Computed properties of SnZrSSe3 (Pm)

This crystal was derived from SnPtSSe3 (Pm; itself made from PtSe2 by substitution) by replacing Pt by Zr.

Structure relaxed by r2SCAN+D3(BJ) in the program VASP. Relaxed separately: PBE+D3(BJ) (VASP).

Computing times, on virtual CPUs of a shared server
Method | k-points | One run
r2SCAN+D3(BJ) (VASP) | 7×9×6 | 2.8 min on 2 CPUs
PBE+D3(BJ) (VASP) | 7×9×6 | 2.5 min on 1 CPU
One run is the wall time to compute the 6-atom cell from scratch, at fixed geometry with those k-points, plus any analysis of its bands, orbitals and charges, which differs between methods.

The density of states is a broadened average over interpolated bands, and can be 20% or more from the value at the Fermi level itself. The orbitals' densities at the program's own Fermi level add up to more than the r2SCAN+D3(BJ) density of states. Two such values in three are over 10% too low, and some by half. The formation energy's elemental references include the S8 molecule.

Property | Method and value
Formation energy (eV/atom) | r2SCAN+D3(BJ) gives −1.009, PBE+D3(BJ) gives −0.862
Volume per atom (Å³) | r2SCAN+D3(BJ) gives 25.54, PBE+D3(BJ) gives 24.73
Density of states at E_F (states/eV per atom) | r2SCAN+D3(BJ) gives 0.07, PBE+D3(BJ) gives 0.18

It has no band gap in r2SCAN+D3(BJ), and the states at the Fermi level are mainly Se p.

data_SnZrSSe3
_symmetry_space_group_name_H-M 'Pm'
_symmetry_Int_Tables_number 6
_cell_length_a 6.135
_cell_length_b 3.754
_cell_length_c 6.659
_cell_angle_alpha 90
_cell_angle_beta 92.43
_cell_angle_gamma 90
loop_
_atom_site_label
_atom_site_fract_x
_atom_site_fract_y
_atom_site_fract_z
S1 0.2426 0.5 0.1672
Se1 0.7461 0 0.3159
Se2 0.2546 0 0.6581
Se3 0.7473 0.5 0.8418
Sn1 0.9768 0.5 0.5131
Zr1 0.0325 0 0.004